Ti3CoNi4Si4 (Pm)

The starting structure is that of TiNiSi (Pnma), with 1/4 of the Ti replaced by Co in one ordered arrangement.

How was it computed?
PBEsol: plane-wave DFT, gave the structure
PET-OMat-S: machine-learned potential, relaxed for itself
r2SCAN: meta-GGA DFT, relaxed for itself

Computing times, on virtual CPUs of a shared Intel Xeon (Granite Rapids) server
Method | k-points | One run
PBEsol | 6×10×5 | 93 s on 4 CPUs
r2SCAN | 6×10×5 | 2.3 min on 4 CPUs
PET-OMat-S | n/a | under 1 s on 1 CPU
One run is the wall time to compute the 12-atom cell from scratch, at fixed geometry with those k-points, plus any analysis of its bands, orbitals and charges, which differs between methods.

The density of states is a broadened average over interpolated bands, and can be 20% or more from the value at the Fermi level itself. The properties listed below are for a state with no moment on Co or Ni.

What does the calculation predict?
Formation energy (eV/atom): PBEsol gives −0.783, PET-OMat-S gives −0.707, r2SCAN gives −0.705
Volume per atom (Å³): PBEsol gives 12.31, PET-OMat-S gives 12.67, r2SCAN gives 12.44
Bulk modulus (GPa): PET-OMat-S gives 172
Density of states within 0.4 eV of E_F (states/eV per atom): PBEsol gives 0.74, r2SCAN gives 0.67

It has no band gap in PBEsol, and the states at the Fermi level are mainly Ti d and Ni d.

What is known of its stability?
At 0 K, PET-OMat-S finds no imaginary vibration in a supercell of 24 atoms.

Where are the atoms?
data_Ti3CoNi4Si4
_symmetry_space_group_name_H-M 'Pm'
_symmetry_Int_Tables_number 6
_cell_length_a 5.906
_cell_length_b 3.602
_cell_length_c 6.948
_cell_angle_alpha 90
_cell_angle_beta 92.38
_cell_angle_gamma 90
loop_
_atom_site_label
_atom_site_fract_x
_atom_site_fract_y
_atom_site_fract_z
Si1 0.7368 0.5 0.3585
Si2 0.2261 0 0.616
Si3 0.2999 0.5 0.1459
Si4 0.7377 0 0.8689
Ti1 0.0378 0.5 0.8277
Ti2 0.9857 0 0.184
Ti3 0.5239 0.5 0.6687
Co1 0.4622 0 0.3523
Ni1 0.1321 0.5 0.4417
Ni2 0.8422 0 0.5523
Ni3 0.6577 0.5 0.0444
Ni4 0.3579 0 0.9397